Relaxed structures: CdPTe3

A uniaxial stress strained CdPTe3 along [100]. Positive strain is tensile. Indices refer to the conventional cell of the ordered crystal (C2/m). The atoms and the rest of the lattice relaxed, so that the only stress is the imposed one.

CdPTe3 (C2/m), -0.75% uniaxial strain along [100], relaxed in PBE+D3(BJ) (VASP):
{"group": "C2/m", "cell": {"a": 6.929, "b": 12.134, "c": 7.43, "beta": 107.36}, "sites": [["Cd", "4g", 0, 0.3321, 0], ["P", "4i", 0.0497, 0, 0.1612], ["Te", "4i", 0.2472, 0.5, 0.2664], ["Te", "8j", 0.2486, 0.3332, 0.7292]]}

CdPTe3 (C2/m), -1.5% uniaxial strain along [100], relaxed in PBE+D3(BJ) (VASP):
{"group": "C2/m", "cell": {"a": 6.876, "b": 12.165, "c": 7.422, "beta": 106.99}, "sites": [["Cd", "4g", 0, 0.3317, 0], ["P", "4i", 0.0486, 0, 0.1612], ["Te", "4i", 0.2433, 0.5, 0.2659], ["Te", "8j", 0.2499, 0.1667, 0.2713]]}

CdPTe3 (C2/m), -2.25% uniaxial strain along [100], relaxed in PBE+D3(BJ) (VASP):
{"group": "C2/m", "cell": {"a": 6.824, "b": 12.198, "c": 7.412, "beta": 106.63}, "sites": [["Cd", "4g", 0, 0.3313, 0], ["P", "4i", 0.0472, 0, 0.1611], ["Te", "4i", 0.2392, 0.5, 0.2654], ["Te", "8j", 0.2481, 0.1665, 0.2724]]}

CdPTe3 (C2/m), -2.25% uniaxial strain along [100], other dimensions held, relaxed in PBE+D3(BJ) (VASP):
{"group": "C2/m", "cell": {"a": 6.824, "b": 12.105, "c": 7.418, "beta": 107.27}, "sites": [["Cd", "4g", 0, 0.3319, 0], ["P", "4i", 0.0497, 0, 0.1615], ["Te", "4i", 0.2442, 0.5, 0.268], ["Te", "8j", 0.2473, 0.3327, 0.7272]]}
